Relaxed structures: P

One point defect at a time was put into pure P: P vacancy (site 3 of 4); P vacancy (site 4 of 4); H interstitial. The perfect cell has 24 atoms. Its lattice was held, and the atoms relaxed.

P (Amm2), relaxed in r2SCAN+D3(BJ):
{"group": "Amm2", "cell": {"a": 3.247, "b": 9.947, "c": 7.864}, "sites": [["P", "2a", 0, 0, 0.9639], ["P", "2b", 0.5, 0, 0.1411], ["P", "4d", 0, 0.1176, 0.4892], ["P", "4e", 0.5, 0.1763, 0.3171]]}

P (Amm2), relaxed in rVV10:
{"group": "Amm2", "cell": {"a": 3.29, "b": 10.067, "c": 7.914}, "sites": [["P", "2a", 0, 0, 0.9602], ["P", "2b", 0.5, 0, 0.1393], ["P", "4d", 0, 0.1185, 0.4918], ["P", "4e", 0.5, 0.1777, 0.3173]]}

P (Amm2), relaxed in r2SCAN+rVV10:
{"group": "Amm2", "cell": {"a": 3.252, "b": 9.983, "c": 7.927}, "sites": [["P", "2a", 0, 0, 0.9658], ["P", "2b", 0.5, 0, 0.142], ["P", "4d", 0, 0.1173, 0.4881], ["P", "4e", 0.5, 0.1759, 0.3169]]}

A neutral P vacancy (site 3 of 4) in P (Amm2), 24-atom cell, spin-polarized, relaxed in r2SCAN+D3(BJ):
23
Lattice="0 0 -7.8641 -6.4946 4.9733 3.932 6.4946 4.9733 -3.932" pbc="T T T"
P 4.87 5.181 -10.682
P 3.216 6.421 -8.097
P 3.304 4.117 -7.914
P -1.715 2.072 -5.55
P 1.642 7.921 -5.451
P -1.481 8.536 -5.261
P 1.244 1.126 -4.932
P 3.263 4.853 -4.203
P -3.286 5.079 -4.2
P -0.023 5.101 -4.227
P 0.336 9.138 -4.087
P -4.877 4.819 -2.812
P -1.638 4.927 -2.834
P 1.617 5.043 -2.843
P -1.463 3.077 -1.588
P 1.462 6.818 -1.497
P 1.764 3.324 -1.434
P -1.832 6.577 -1.362
P 0.003 0.011 -0.274
P -3.141 3.42 -0.219
P 0.052 3.765 -0.13
P -0.091 6.086 -0.104
P -3.303 5.712 0.051

A neutral P vacancy (site 3 of 4) in P (Amm2), 24-atom cell, spin-polarized, relaxed in rVV10:
23
Lattice="0 0 -7.9141 -6.5803 5.0334 3.9571 6.5803 5.0334 -3.9571" pbc="T T T"
P 4.932 5.245 -10.764
P 3.263 6.507 -8.128
P 3.352 4.155 -7.944
P -1.72 2.095 -5.567
P 1.66 8.012 -5.489
P -1.503 8.622 -5.3
P 1.254 1.145 -4.946
P 3.307 4.893 -4.259
P -3.332 5.163 -4.252
P -0.024 5.178 -4.282
P 0.337 9.238 -4.091
P -1.662 4.999 -2.865
P 1.639 5.1 -2.876
P -4.948 4.888 -2.844
P -1.48 3.105 -1.608
P 1.484 6.909 -1.506
P 1.789 3.349 -1.441
P -1.86 6.673 -1.361
P -0.001 0.017 -0.308
P -3.18 3.449 -0.21
P 0.052 3.8 -0.114
P -0.091 6.166 -0.084
P -3.344 5.783 0.08

A neutral P vacancy (site 3 of 4) in P (Amm2), 24-atom cell, spin-polarized, relaxed in r2SCAN+rVV10:
23
Lattice="0 0 -7.9269 -6.5033 4.9915 3.9634 6.5033 4.9915 -3.9634" pbc="T T T"
P 4.877 5.202 -10.761
P 3.222 6.444 -8.171
P 3.309 4.135 -7.988
P -1.718 2.077 -5.597
P 1.644 7.95 -5.497
P -1.485 8.57 -5.31
P 1.247 1.123 -4.978
P 3.267 4.879 -4.221
P -3.289 5.096 -4.218
P -0.023 5.124 -4.243
P 0.335 9.169 -4.132
P 1.62 5.067 -2.857
P -4.882 4.832 -2.828
P -1.641 4.945 -2.848
P -1.464 3.091 -1.603
P 1.464 6.842 -1.508
P 1.767 3.343 -1.449
P -1.836 6.596 -1.373
P 0.003 0.007 -0.261
P -3.145 3.43 -0.23
P 0.053 3.781 -0.142
P -0.092 6.107 -0.113
P -3.308 5.727 0.042

A neutral P vacancy (site 4 of 4) in P (Amm2), 24-atom cell, spin-polarized, relaxed in r2SCAN+D3(BJ):
23
Lattice="0 0 -7.8641 -6.4946 4.9733 3.932 6.4946 4.9733 -3.932" pbc="T T T"
P 3.247 3.829 -7.994
P 3.384 6.162 -8.041
P 0.126 6.085 -7.827
P -1.573 1.735 -5.62
P -1.649 8.19 -5.419
P 1.622 8.166 -5.316
P 0.338 1.105 -4.718
P 3.088 4.874 -4.308
P -0.174 5.155 -4.115
P -0.054 8.919 -4.064
P -3.426 5.356 -3.898
P 4.76 4.899 -2.97
P 1.547 5.01 -2.827
P -5.123 5.017 -2.639
P -1.713 5.07 -2.622
P 1.605 3.237 -1.476
P -1.614 3.198 -1.411
P 1.655 6.741 -1.42
P -1.664 6.679 -1.093
P -0.021 9.764 -0.31
P 0.039 3.77 -0.056
P -3.208 3.739 -0.016
P -3.157 5.921 0.299

A neutral P vacancy (site 4 of 4) in P (Amm2), 24-atom cell, spin-polarized, relaxed in rVV10:
23
Lattice="0 0 -7.9141 -6.5803 5.0334 3.9571 6.5803 5.0334 -3.9571" pbc="T T T"
P 3.419 6.253 -8.061
P 3.286 3.873 -8.018
P 0.114 6.156 -7.86
P -1.591 1.786 -5.633
P -1.668 8.295 -5.441
P 1.635 8.253 -5.362
P 0.352 1.139 -4.726
P 3.134 4.937 -4.358
P -0.169 5.226 -4.173
P -0.044 9.036 -4.068
P -3.471 5.419 -3.965
P 4.825 4.978 -2.992
P 1.571 5.075 -2.856
P -5.182 5.084 -2.673
P -1.737 5.129 -2.662
P 1.633 3.265 -1.489
P -1.632 3.216 -1.439
P 1.67 6.838 -1.423
P -1.706 6.758 -1.095
P -0.025 9.885 -0.334
P -3.245 3.746 -0.008
P 0.037 3.797 -0.047
P -3.197 5.962 0.327

A neutral P vacancy (site 4 of 4) in P (Amm2), 24-atom cell, spin-polarized, relaxed in r2SCAN+rVV10:
23
Lattice="0 0 -7.9269 -6.5033 4.9915 3.9634 6.5033 4.9915 -3.9634" pbc="T T T"
P 3.251 3.845 -8.068
P 3.391 6.182 -8.114
P 0.125 6.105 -7.897
P -1.575 1.735 -5.669
P -1.652 8.22 -5.464
P 1.625 8.198 -5.363
P 0.339 1.104 -4.763
P 3.089 4.895 -4.324
P -0.172 5.182 -4.13
P -0.054 8.951 -4.108
P -3.43 5.376 -3.917
P 4.766 4.914 -2.986
P 1.55 5.031 -2.839
P -5.129 5.035 -2.656
P -1.715 5.092 -2.636
P 1.608 3.254 -1.489
P -1.616 3.216 -1.426
P 1.658 6.764 -1.43
P -1.667 6.702 -1.103
P -0.021 9.796 -0.296
P 0.038 3.786 -0.067
P -3.212 3.752 -0.028
P -3.162 5.938 0.29

A neutral H interstitial in P (Amm2), 24-atom cell, relaxed in r2SCAN+D3(BJ):
25
Lattice="0 0 -7.8641 -6.4946 4.9733 3.932 6.4946 4.9733 -3.932" pbc="T T T"
P 3.2 3.784 -8.008
P 3.2 6.11 -7.984
P -1.675 1.746 -5.401
P 1.582 1.768 -5.379
P -1.669 8.2 -5.431
P 1.578 8.164 -5.376
H -3.295 4.017 -4.743
P -0.051 5.122 -4.309
P 3.2 5.08 -4.324
P -3.295 5.353 -4.244
P -0.054 1.146 -4.051
P -0.063 8.764 -4.052
P 1.584 5.007 -2.922
P 4.815 5.007 -2.922
P -4.985 5 -2.846
P -1.605 5 -2.846
P 1.573 3.227 -1.499
P 1.58 6.719 -1.469
P -1.673 3.19 -1.444
P -1.678 6.741 -1.447
P -0.044 0.148 -0.377
P -3.295 3.792 -0.104
P -0.033 3.79 -0.12
P -3.295 6.113 -0.101
P -0.041 6.12 -0.119

A neutral H interstitial in P (Amm2), 24-atom cell, relaxed in rVV10:
25
Lattice="0 0 -7.9141 -6.5803 5.0334 3.9571 6.5803 5.0334 -3.9571" pbc="T T T"
P 3.242 3.825 -8.038
P 3.242 6.197 -7.999
P -1.689 8.298 -5.467
P -1.7 1.785 -5.418
P 1.597 1.828 -5.404
P 1.603 8.281 -5.426
H -3.338 3.956 -4.714
P -0.046 5.134 -4.38
P 3.242 5.102 -4.392
P -3.338 5.343 -4.333
P -0.058 8.879 -4.064
P -0.055 1.185 -4.044
P 1.608 5.066 -2.957
P 4.876 5.066 -2.957
P -5.057 5.079 -2.883
P -1.62 5.079 -2.883
P -1.7 3.247 -1.468
P 1.593 3.265 -1.51
P 1.604 6.818 -1.461
P -1.694 6.861 -1.447
P -0.051 0.101 -0.423
P -0.039 3.846 -0.107
P -3.338 3.861 -0.094
P -3.338 6.228 -0.081
P -0.042 6.219 -0.087

A neutral H interstitial in P (Amm2), 24-atom cell, relaxed in r2SCAN+rVV10:
25
Lattice="0 0 -7.9269 -6.5033 4.9915 3.9634 6.5033 4.9915 -3.9634" pbc="T T T"
P 3.204 3.797 -8.083
P 3.204 6.128 -8.056
P -1.671 8.233 -5.48
P -1.678 1.748 -5.443
P 1.585 1.769 -5.423
P 1.58 8.196 -5.424
H -3.299 4.032 -4.762
P -0.049 5.149 -4.329
P 3.204 5.107 -4.344
P -3.299 5.372 -4.266
P -0.054 1.146 -4.092
P -0.063 8.794 -4.096
P -4.993 5.02 -2.864
P -1.606 5.02 -2.864
P 1.587 5.027 -2.938
P 4.821 5.027 -2.938
P -1.676 3.204 -1.461
P 1.575 3.241 -1.516
P 1.582 6.739 -1.48
P -1.68 6.761 -1.46
P -0.047 0.158 -0.365
P -3.299 3.804 -0.116
P -0.033 3.803 -0.132
P -3.299 6.132 -0.111
P -0.041 6.138 -0.128
